Relaxed structures: Ti2SSe3

In Ti2SSe3, every Ti atom was replaced by Ge, Mo, Hf or Re. Each began in the structure of Ti2SSe3, and the atoms and the lattice relaxed within its symmetry.

Ti2SSe3 (P-3m1), relaxed in vdW-DF-cx (SIESTA):
{"group": "P-3m1", "cell": {"a": 6.953, "c": 5.891}, "sites": [["S", "2d", "1/3", "2/3", 0.767], ["Se", "6i", 0.1666, 0.3332, 0.2672], ["Ti", "1a", 0, 0, 0], ["Ti", "3e", 0, 0.5, 0]]}

Ge2SSe3 (P-3m1), relaxed in r2SCAN+rVV10 (our DFT code):
{"group": "P-3m1", "cell": {"a": 7.101, "c": 6.112}, "sites": [["Ge", "1a", 0, 0, 0], ["Ge", "3e", 0, 0.5, 0], ["S", "2d", "1/3", "2/3", 0.7803], ["Se", "6i", 0.1663, 0.3326, 0.2459]]}

Mo2SSe3 (P-3m1), unstable to distortion according to a learned potential, relaxed in r2SCAN+rVV10 (our DFT code):
{"group": "P-3m1", "cell": {"a": 6.533, "c": 6.486}, "sites": [["Mo", "1a", 0, 0, 0], ["Mo", "3e", 0, 0.5, 0], ["S", "2d", "1/3", "2/3", 0.7659], ["Se", "6i", 0.167, 0.334, 0.2635]]}

Mo2SSe3 (P-3m1), unstable to distortion according to a learned potential, relaxed in rVV10 (our DFT code):
{"group": "P-3m1", "cell": {"a": 6.626, "c": 6.493}, "sites": [["Mo", "1a", 0, 0, 0], ["Mo", "3e", 0, 0.5, 0], ["S", "2d", "1/3", "2/3", 0.7632], ["Se", "6i", 0.1671, 0.3341, 0.2687]]}

Hf2SSe3 (P-3m1), relaxed in r2SCAN+rVV10 (our DFT code):
{"group": "P-3m1", "cell": {"a": 7.438, "c": 6.156}, "sites": [["Hf", "1a", 0, 0, 0], ["Hf", "3e", 0, 0.5, 0], ["S", "2d", "1/3", "2/3", 0.7756], ["Se", "6i", 0.1664, 0.3328, 0.2564]]}

Re2SSe3 (P-3m1), unstable to distortion according to a learned potential, relaxed in r2SCAN+rVV10 (our DFT code):
{"group": "P-3m1", "cell": {"a": 6.307, "c": 6.746}, "sites": [["Re", "1a", 0, 0, 0], ["Re", "3e", 0, 0.5, 0], ["S", "2d", "1/3", "2/3", 0.7686], ["Se", "6i", 0.1668, 0.3336, 0.2619]]}

Re2SSe3 (P-3m1), unstable to distortion according to a learned potential, relaxed in rVV10 (our DFT code):
{"group": "P-3m1", "cell": {"a": 6.423, "c": 6.742}, "sites": [["Re", "1a", 0, 0, 0], ["Re", "3e", 0, 0.5, 0], ["S", "2d", "1/3", "2/3", 0.7658], ["Se", "6i", 0.1669, 0.3338, 0.2672]]}

Re2SSe3 (P-3m1), unstable to distortion according to a learned potential, relaxed in vdW-DF-cx (SIESTA):
{"group": "P-3m1", "cell": {"a": 6.268, "c": 6.712}, "sites": [["Re", "1a", 0, 0, 0], ["Re", "3e", 0, 0.5, 0], ["S", "2d", "1/3", "2/3", 0.762], ["Se", "6i", 0.1668, 0.3335, 0.2721]]}

Mo2SSe3 (P-3m1), held on the lattice of Ti2SSe3, relaxed in r2SCAN+rVV10 (our DFT code):
{"group": "P-3m1", "cell": {"a": 6.993, "c": 6.06}, "sites": [["Mo", "1a", 0, 0, 0], ["Mo", "3e", 0, 0.5, 0], ["S", "2d", "1/3", "2/3", 0.7687], ["Se", "6i", 0.1667, 0.3335, 0.2629]]}

Mo2SSe3 (P-3m1), held on the lattice of Ti2SSe3, relaxed in rVV10 (our DFT code):
{"group": "P-3m1", "cell": {"a": 7.068, "c": 6.031}, "sites": [["Mo", "1a", 0, 0, 0], ["Mo", "3e", 0, 0.5, 0], ["S", "2d", "1/3", "2/3", 0.764], ["Se", "6i", 0.1669, 0.3337, 0.27]]}
